Computed properties of Ag4PbGeSe2Te4 (Cm)

Ag4PbGeSe2Te4 was built from Ag2GeSeTe2 (Cmc21) by replacing 50% of the Ge by Si in an ordered pattern, then replacing Si by Pb.

The geometry is from r2SCAN (VASP, 500 eV cutoff) under symmetry constraints. Values from PBEsol (VASP) and the machine-learned potential PET-MAD-S 1.6 follow a separate relaxation.

Computing times, on virtual CPUs of a shared Intel Xeon server
Method | k-points | One run
r2SCAN (VASP) | 5×5×5 | not given
r2SCAN (GPAW) | 5×5×5 | 5.2 min on 8 CPUs
PBEsol (VASP) | 5×5×5 | not given
HSE06 (VASP) | 3×3×3 | not given
PET-MAD-S 1.6 | n/a | under 1 s on 1 CPU
One run is the wall time to compute the 12-atom cell from scratch, at fixed geometry with those k-points, plus any analysis of its bands, orbitals and charges, which differs between methods.

The cell's proportions changed by 34% as it relaxed. The density of states is a broadened average over interpolated bands, and can be 20% or more from the value at the Fermi level itself.

data_Ag4PbGeSe2Te4
_symmetry_space_group_name_H-M 'Cm'
_symmetry_Int_Tables_number 8
_cell_length_a 7.397
_cell_length_b 13.645
_cell_length_c 7.181
_cell_angle_alpha 90
_cell_angle_beta 104.84
_cell_angle_gamma 90
loop_
_atom_site_label
_atom_site_fract_x
_atom_site_fract_y
_atom_site_fract_z
Pb1 0.5859 0 0.472
Ge1 0.3624 0 0.9846
Se1 0.6988 0 0.0973
Se2 0.259 0 0.6472
Ag1 0.3805 0.3383 0.0321
Ag2 0.0913 0.1606 0.4582
Te1 0.3064 0.3197 0.6317
Te2 0.2688 0.1561 0.1576

At 0 K, PET-MAD-S 1.6 finds no imaginary vibration at the zone centre.

Property | r2SCAN | PBEsol | PET-MAD-S 1.6
Formation energy (eV/atom) | −0.136 | −0.060 | −0.138
Volume per atom (Å³) | 29.19 | 27.85 | 29.40
Bulk modulus (GPa) | n/a | n/a | 36
Density of states within 0.4 eV of E_F (states/eV per atom) | 0.45 | 0.44 | n/a

It has no band gap in r2SCAN, and the states at the Fermi level are mainly Te p and Ag d. r2SCAN-L in the program VASP has no result, as it failed a test of convergence.